Relaxed structures: Cs2AgBiBr6

Biaxial strain was applied to Cs2AgBiBr6 in the (111) plane. Positive strain is tensile. The atoms and the rest of the lattice relaxed, so that the only stress is the imposed one.

Cs2AgBiBr6 (Fm-3m), relaxed in PBEsol+D3(BJ) (GPAW):
{"group": "Fm-3m", "cell": {"a": 11.047}, "sites": [["Ag", "4b", 0, 0, 0.5], ["Bi", "4a", 0, 0, 0], ["Br", "24e", 0, 0, 0.2547], ["Cs", "8c", 0.25, 0.25, 0.25]]}

Cs2AgBiBr6 (Fm-3m), relaxed in TPSS (VASP):
{"group": "Fm-3m", "cell": {"a": 11.461}, "sites": [["Ag", "4b", 0, 0, 0.5], ["Bi", "4a", 0, 0, 0], ["Br", "24e", 0, 0, 0.2516], ["Cs", "8c", 0.25, 0.25, 0.25]]}

Cs2AgBiBr6 (Fm-3m), +1% biaxial strain in the (111) plane, relaxed in PBEsol (VASP):
{"group": "R-3m", "cell": {"a": 7.99, "c": 19.148}, "sites": [["Ag", "3b", 0, 0, 0.5], ["Bi", "3a", 0, 0, 0], ["Br", "18h", 0.0043, 0.5021, 0.2484], ["Cs", "6c", 0, 0, 0.2507]]}

Cs2AgBiBr6 (Fm-3m), +1% biaxial strain in the (111) plane, relaxed in TPSS (VASP):
{"group": "R-3m", "cell": {"a": 8.185, "c": 19.636}, "sites": [["Ag", "3b", 0, 0, 0.5], ["Bi", "3a", 0, 0, 0], ["Br", "18h", 0.0009, 0.5004, 0.2491], ["Cs", "6c", 0, 0, 0.2507]]}

Cs2AgBiBr6 (Fm-3m), +2% biaxial strain in the (111) plane, relaxed in PBEsol (VASP):
{"group": "R-3m", "cell": {"a": 8.069, "c": 18.925}, "sites": [["Ag", "3b", 0, 0, 0.5], ["Bi", "3a", 0, 0, 0], ["Br", "18h", 0.0032, 0.5016, 0.248], ["Cs", "6c", 0, 0, 0.2515]]}

Cs2AgBiBr6 (Fm-3m), +2% biaxial strain in the (111) plane, relaxed in TPSS (VASP):
{"group": "R-3m", "cell": {"a": 8.266, "c": 19.43}, "sites": [["Ag", "3b", 0, 0, 0.5], ["Bi", "3a", 0, 0, 0], ["Br", "18h", 0.0005, 0.5002, 0.7512], ["Cs", "6c", 0, 0, 0.2512]]}

Cs2AgBiBr6 (Fm-3m), +3% biaxial strain in the (111) plane, relaxed in PBEsol (VASP):
{"group": "R-3m", "cell": {"a": 8.148, "c": 18.71}, "sites": [["Ag", "3b", 0, 0, 0.5], ["Bi", "3a", 0, 0, 0], ["Br", "18h", 0.002, 0.501, 0.2477], ["Cs", "6c", 0, 0, 0.2523]]}

Cs2AgBiBr6 (Fm-3m), +3% biaxial strain in the (111) plane, relaxed in PBEsol+D3(BJ) (GPAW):
{"group": "R-3m", "cell": {"a": 8.046, "c": 18.441}, "sites": [["Ag", "3b", 0, 0, 0.5], ["Bi", "3a", 0, 0, 0], ["Br", "18h", 0.0033, 0.5017, 0.2474], ["Cs", "6c", 0, 0, 0.2524]]}

Cs2AgBiBr6 (Fm-3m), +3% biaxial strain in the (111) plane, relaxed in TPSS (VASP):
{"group": "R-3m", "cell": {"a": 8.347, "c": 19.233}, "sites": [["Ag", "3b", 0, 0, 0.5], ["Bi", "3a", 0, 0, 0], ["Br", "18h", 0.0019, 0.501, 0.7516], ["Cs", "6c", 0, 0, 0.2518]]}

Cs2AgBiBr6 (Fm-3m), +3% biaxial strain in the (111) plane, other dimensions held, relaxed in PBEsol (VASP):
{"group": "R-3m", "cell": {"a": 8.148, "c": 19.378}, "sites": [["Ag", "3b", 0, 0, 0.5], ["Bi", "3a", 0, 0, 0], ["Br", "18h", 0.0018, 0.5009, 0.2486], ["Cs", "6c", 0, 0, 0.2508]]}

Cs2AgBiBr6 (Fm-3m), +3% biaxial strain in the (111) plane, other dimensions held, relaxed in TPSS (VASP):
{"group": "R-3m", "cell": {"a": 8.347, "c": 19.851}, "sites": [["Ag", "3b", 0, 0, 0.5], ["Bi", "3a", 0, 0, 0], ["Br", "18h", 0.0023, 0.5012, 0.7505], ["Cs", "6c", 0, 0, 0.2507]]}
